Cubic Co5Al3 from first principles

This crystal was derived from Fe5Al3 (Im-3m) by replacing Fe by Co.

How was it computed?
r2SCAN: meta-GGA DFT (our DFT code), gave the structure
HSE06: hybrid DFT (our DFT code), relaxed for itself
PBEsol: plane-wave DFT (our DFT code), relaxed for itself

Computing times, on virtual CPUs of a shared AMD EPYC server
Method | k-points | One run
r2SCAN (our DFT code) | 10×10×10 | 75 s on 1 CPU
PBEsol (our DFT code) | 10×10×10 | 51 s on 1 CPU
OFR2 (VASP) | 10×10×10 | not given
r2SCAN+rVV10 (our DFT code) | 10×10×10 | 34 s on 1 CPU
HSE06 (our DFT code) | 8×8×8 | 32 s on 12 CPUs
PBEsol+DMFT (w2dynamics) | 14×14×14 | not given
One run is the wall time to compute the 8-atom cell from scratch, at fixed geometry with those k-points, plus any analysis of its bands, orbitals and charges, which differs between methods. DMFT's k-points and times are for primitive cells, which can have fewer atoms, and one run covers its bands and all the iterations of its loop.

r2SCAN tends to overstate a metal's moments. HSE06 tends to make a metal's bands too wide and its moments too large, so a GGA is often nearer to measurement. Bulk Co5Al3 was computed with parallel spins. At its relaxed geometry under PBEsol, one antiparallel start ends within 15 meV per magnetic atom, so the true order is left open. That test may not hold for r2SCAN, which finds much larger moments.

Where are the atoms?
The crystal is cubic (Im-3m). Its primitive cell in fractional coordinates:
a, b, c = 4.914, 4.914, 4.914 Å; α, β, γ = 109.47°, 109.47°, 109.47°
Al 0 0.5 0.5
Al 0.5 0 0.5
Al 0.5 0.5 0
Co 0 0 0
Co 0.5 0.5 0.5
Co 0.5 0 0
Co 0 0 0.5
Co 0 0.5 0

What does the calculation predict?
Property | Method and value
Formation energy (eV/atom) | r2SCAN gives −0.404, HSE06 gives −0.455, PBEsol gives −0.394
Spin moment per atom (μB) | r2SCAN gives 0.75, HSE06 gives 0.92, PBEsol gives 0.50
Volume per atom (Å³) | r2SCAN gives 11.42, HSE06 gives 11.94, PBEsol gives 11.09
Bulk modulus (GPa) | HSE06 gives 76, PBEsol gives 192

It has no band gap in r2SCAN, and the states at the Fermi level are mainly Co d. It has none in HSE06 either. Local-orbital LDA in the program CP2K disagrees on the spin moment per atom, giving 0.05 μB. Dynamical mean-field theory (PBEsol+DMFT in w2dynamics; U = 7.3 eV and J = 0.88 eV on Co d) describes the paramagnet at 600 K. Such results depend on U and J. The paramagnet is a metal whose quasiparticles are damped, so its mass enhancement is rough. It has a mass enhancement of 4.4 and unscreened d moments of up to 1.5 μB.

What is known of its stability?
At 0 K, r2SCAN finds no imaginary vibration at the zone centre.